Crystal record: Hg7Se2Te5 (R3m)

The starting structure is that of HgTe (F-43m), with 2/7 of the Te replaced by Se in one ordered arrangement.

PBE: plane-wave DFT (VASP), gave the structure
PET-OMat-S: machine-learned potential, relaxed for itself
r2SCAN: meta-GGA DFT (VASP), relaxed for itself

Computing times, on virtual CPUs of a shared server
Method | k-points | One run
PBE (VASP) | 6×6×6 | 3.3 min on 4 CPUs
r2SCAN (VASP) | 6×6×6 | 9.4 min on 16 CPUs
HSE06 (VASP) | 3×3×3 | 9 min on 16 CPUs
PET-OMat-S | n/a | under 1 s on 1 CPU
One run is the wall time to compute the 14-atom cell from scratch, at fixed geometry with those k-points, plus any analysis of its bands, orbitals and charges, which differs between methods.

The crystal is trigonal (R3m). Its primitive cell in extended XYZ format, in Å:
14
Lattice="2.3172 4.0135 0 -2.3172 4.0135 0 0 -2.6757 26.4398" pbc="T T T"
Se 0 0 8.402
Se 0 5.351 1.012
Te 0 5.351 23.777
Te 0 0 19.896
Te 0 2.676 16.01
Te 0 5.351 12.124
Te 0 2.676 4.727
Hg 0 0 0.227
Hg 0 0 22.768
Hg 0 2.676 18.877
Hg 0 5.351 14.984
Hg 0 0 11.11
Hg 0 2.676 7.605
Hg 0 5.351 3.728

At 0 K, PET-OMat-S finds no imaginary vibration in a supercell of 56 atoms.

Formation energy (eV/atom): PBE gives −0.164, PET-OMat-S gives −0.161, r2SCAN gives −0.195
Volume per atom (Å³): PBE gives 35.13, PET-OMat-S gives 35.18, r2SCAN gives 33.88
Bulk modulus (GPa): PET-OMat-S gives 34

It has no band gap in PBE.